Relaxed structures: IrPtSi2

Films of IrPtSi2 with (001) faces were cut to different thicknesses. Each has the bulk's composition, and bare surfaces. Indices refer to the conventional cell of the ordered crystal (P21/m). The in-plane lattice was held at the bulk's, and all atoms relaxed.

The (001) surface of IrPtSi2 (P21/m), 6.0 Å film, relaxed in PBEsol:
8
Lattice="3.5479 0 0 0 5.4191 0 0 0 18.0325" pbc="T T F"
Si 0.887 1.139 6.696
Ir 2.661 2.607 7.341
Pt 2.661 5.286 7.646
Si 0.887 3.699 8.543
Si 2.661 1.583 9.49
Pt 0.887 5.415 10.386
Ir 0.887 2.674 10.691
Si 2.661 4.142 11.337

The (001) surface of IrPtSi2 (P21/m), 12.1 Å film, relaxed in PBEsol:
16
Lattice="3.5479 0 0 0 5.4191 0 0 0 24.0628" pbc="T T F"
Si 0.887 1.045 6.713
Ir 2.661 2.585 7.264
Pt 2.661 5.284 7.78
Si 0.887 3.592 8.502
Si 2.661 1.691 9.464
Pt 0.887 5.331 10.261
Ir 0.887 2.611 10.79
Si 2.661 4.255 11.535
Si 0.887 0.958 12.528
Ir 2.661 2.601 13.273
Pt 2.661 5.301 13.802
Si 0.887 3.521 14.598
Si 2.661 1.62 15.561
Pt 0.887 5.348 16.283
Ir 0.887 2.628 16.798
Si 2.661 4.167 17.35

The (001) surface of IrPtSi2 (P21/m), 18.1 Å film, relaxed in PBEsol:
24
Lattice="3.5479 0 0 0 5.4191 0 0 0 30.0931" pbc="T T F"
Si 0.887 1.06 6.703
Ir 2.661 2.6 7.262
Pt 2.661 5.296 7.781
Si 0.887 3.597 8.509
Si 2.661 1.705 9.462
Pt 0.887 5.336 10.265
Ir 0.887 2.614 10.789
Si 2.661 4.271 11.538
Si 0.887 0.95 12.534
Ir 2.661 2.597 13.23
Pt 2.661 5.3 13.84
Si 0.887 3.483 14.574
Si 2.661 1.661 15.519
Pt 0.887 5.263 16.253
Ir 0.887 2.546 16.863
Si 2.661 4.193 17.559
Si 0.887 0.873 18.555
Ir 2.661 2.529 19.304
Pt 2.661 5.227 19.828
Si 0.887 3.439 20.631
Si 2.661 1.546 21.584
Pt 0.887 5.267 22.312
Ir 0.887 2.544 22.831
Si 2.661 4.084 23.39
